Relaxed structures: Ti6NbMoC4

One point defect at a time was put into Ti6NbMoC4: C vacancy (next to 1 Mo, 1 Nb and 4 Ti); H interstitial. The perfect cell has 24 atoms. Its lattice was held, and the atoms relaxed.

A neutral C vacancy (next to 1 Mo, 1 Nb and 4 Ti) in Ti6NbMoC4 (R3m), 24-atom cell, relaxed in r2SCAN:
23
Lattice="-6.0792 0 0 -3.0396 5.2647 0 3.0396 1.7549 -9.8561" pbc="T T T"
Nb -3.04 5.265 -9.296
Ti -1.566 2.591 -9.218
Ti 1.566 2.591 -9.218
Ti 0 5.283 -9.211
C -3.04 1.725 -7.993
Ti -3.04 3.433 -6.762
Mo 0 3.427 -6.81
Ti -4.602 6.115 -6.752
Ti -1.478 6.115 -6.752
C -4.577 2.662 -5.57
C -1.502 2.662 -5.57
Nb -3.04 1.818 -4.304
Ti 0 1.844 -4.34
Ti -4.593 4.407 -4.303
Ti -1.486 4.407 -4.303
C -6.079 3.527 -3.093
Ti -4.607 2.674 -1.861
Ti -1.472 2.674 -1.861
Ti -6.079 5.241 -1.875
Mo -3.04 5.262 -1.75
C -6.079 1.74 -0.628
C -7.612 4.394 -0.624
C -4.546 4.394 -0.624

A neutral C vacancy (next to 1 Mo, 1 Nb and 4 Ti) in Ti6NbMoC4 (R3m), 24-atom cell, relaxed in PBEsol:
23
Lattice="-6.0313 0 0 -3.0156 5.2232 0 3.0156 1.7411 -9.7821" pbc="T T T"
Nb -3.016 5.226 -9.219
Ti -1.55 2.574 -9.148
Ti 1.55 2.574 -9.148
Ti 0 5.239 -9.145
C -3.016 1.713 -7.932
Mo 0 3.404 -6.753
Ti -3.016 3.41 -6.713
Ti -4.569 6.064 -6.698
Ti -1.462 6.064 -6.698
C -4.543 2.634 -5.528
C -1.489 2.634 -5.528
Nb -3.016 1.804 -4.272
Ti 0 1.823 -4.299
Ti -4.552 4.369 -4.277
Ti -1.479 4.369 -4.277
C -6.031 3.504 -3.073
Ti -6.031 5.203 -1.857
Ti -4.569 2.652 -1.848
Ti -1.462 2.652 -1.848
Mo -3.016 5.224 -1.744
C -6.031 1.729 -0.622
C -7.553 4.361 -0.62
C -4.51 4.361 -0.62

A neutral H interstitial in Ti6NbMoC4 (R3m), 24-atom cell, relaxed in r2SCAN:
{"group": "R3m", "cell": {"a": 6.079, "c": 29.568}, "sites": [["C", "3a", 0, 0, 0.0627], ["C", "3a", 0, 0, 0.5622], ["C", "9b", 0.1682, 0.3365, 0.1454], ["C", "9b", 0.1683, 0.3366, 0.6453], ["H", "3a", 0, 0, 0.3126], ["Mo", "3a", 0, 0, 0.4401], ["Mo", "3a", 0, 0, 0.9395], ["Nb", "3a", 0, 0, 0.186], ["Nb", "3a", 0, 0, 0.686], ["Ti", "9b", 0.008, 0.504, 0.1878], ["Ti", "9b", 0.0098, 0.5049, 0.6879], ["Ti", "9b", 0.1707, 0.3413, 0.7708], ["Ti", "9b", 0.1711, 0.3423, 0.2706]]}

A neutral H interstitial in Ti6NbMoC4 (R3m), 24-atom cell, relaxed in PBEsol:
{"group": "R3m", "cell": {"a": 6.031, "c": 29.346}, "sites": [["C", "3a", 0, 0, 0.4378], ["C", "3a", 0, 0, 0.9373], ["C", "9b", 0.0031, 0.5016, 0.1879], ["C", "9b", 0.0033, 0.5017, 0.688], ["H", "3a", 0, 0, 0.6875], ["Mo", "3a", 0, 0, 0.0605], ["Mo", "3a", 0, 0, 0.5601], ["Nb", "3a", 0, 0, 0.3139], ["Nb", "3a", 0, 0, 0.8138], ["Ti", "9b", 0.0076, 0.5038, 0.5625], ["Ti", "9b", 0.0082, 0.5041, 0.0627], ["Ti", "9b", 0.1703, 0.3405, 0.1456], ["Ti", "9b", 0.171, 0.3421, 0.6455]]}
